Relaxed structures: HfZr3C2N2

Biaxial strain was applied to HfZr3C2N2 in the (001) plane. Positive strain is tensile. Indices refer to the conventional cell of the ordered crystal (Cm). The atoms and the rest of the lattice relaxed, so that the only stress is the imposed one.

HfZr3C2N2 (Cm), -1.5% biaxial strain in the (001) plane, relaxed in LDA (Quantum ESPRESSO):
{"group": "Cm", "cell": {"a": 10.558, "b": 3.184, "c": 5.642, "beta": 100.09}, "sites": [["C", "2a", 0.001, 0.5, 0.5008], ["C", "2a", 0.2478, 0, 0.7542], ["Hf", "2a", 0.1247, 0.5, 0.8742], ["N", "2a", 0.0009, 0, 0.9997], ["N", "2a", 0.2504, 0.5, 0.2447], ["Zr", "2a", 0.1254, 0, 0.3763], ["Zr", "2a", 0.3748, 0.5, 0.6252], ["Zr", "2a", 0.3751, 0, 0.125]]}

HfZr3C2N2 (Cm), -3% biaxial strain in the (001) plane, relaxed in LDA (Quantum ESPRESSO):
{"group": "Cm", "cell": {"a": 10.397, "b": 3.136, "c": 5.695, "beta": 100.24}, "sites": [["C", "2a", 0.0008, 0.5, 0.5005], ["C", "2a", 0.2481, 0, 0.7548], ["Hf", "2a", 0.1243, 0.5, 0.8739], ["N", "2a", 0.001, 0, 0], ["N", "2a", 0.2501, 0.5, 0.2441], ["Zr", "2a", 0.1259, 0, 0.3766], ["Zr", "2a", 0.3747, 0.5, 0.6252], ["Zr", "2a", 0.3751, 0, 0.1249]]}

HfZr3C2N2 (Cm), -4.5% biaxial strain in the (001) plane, relaxed in LDA (Quantum ESPRESSO):
{"group": "Cm", "cell": {"a": 10.237, "b": 3.087, "c": 5.755, "beta": 100.46}, "sites": [["C", "2a", 0.0006, 0.5, 0.5], ["C", "2a", 0.2485, 0, 0.7556], ["Hf", "2a", 0.1237, 0.5, 0.8734], ["N", "2a", 0.0012, 0, 0.0005], ["N", "2a", 0.2498, 0.5, 0.2433], ["Zr", "2a", 0.1264, 0, 0.3772], ["Zr", "2a", 0.3746, 0.5, 0.6252], ["Zr", "2a", 0.3752, 0, 0.1248]]}

HfZr3C2N2 (Cm), -4.5% biaxial strain in the (001) plane, other dimensions held, relaxed in LDA (Quantum ESPRESSO):
{"group": "Cm", "cell": {"a": 10.237, "b": 3.087, "c": 5.588, "beta": 99.58}, "sites": [["C", "2a", 0.0009, 0.5, 0.5004], ["C", "2a", 0.2481, 0, 0.7545], ["Hf", "2a", 0.1239, 0.5, 0.8743], ["N", "2a", 0.0008, 0, 0], ["N", "2a", 0.2503, 0.5, 0.2445], ["Zr", "2a", 0.1262, 0, 0.3762], ["Zr", "2a", 0.3746, 0.5, 0.6251], ["Zr", "2a", 0.3753, 0, 0.1249]]}
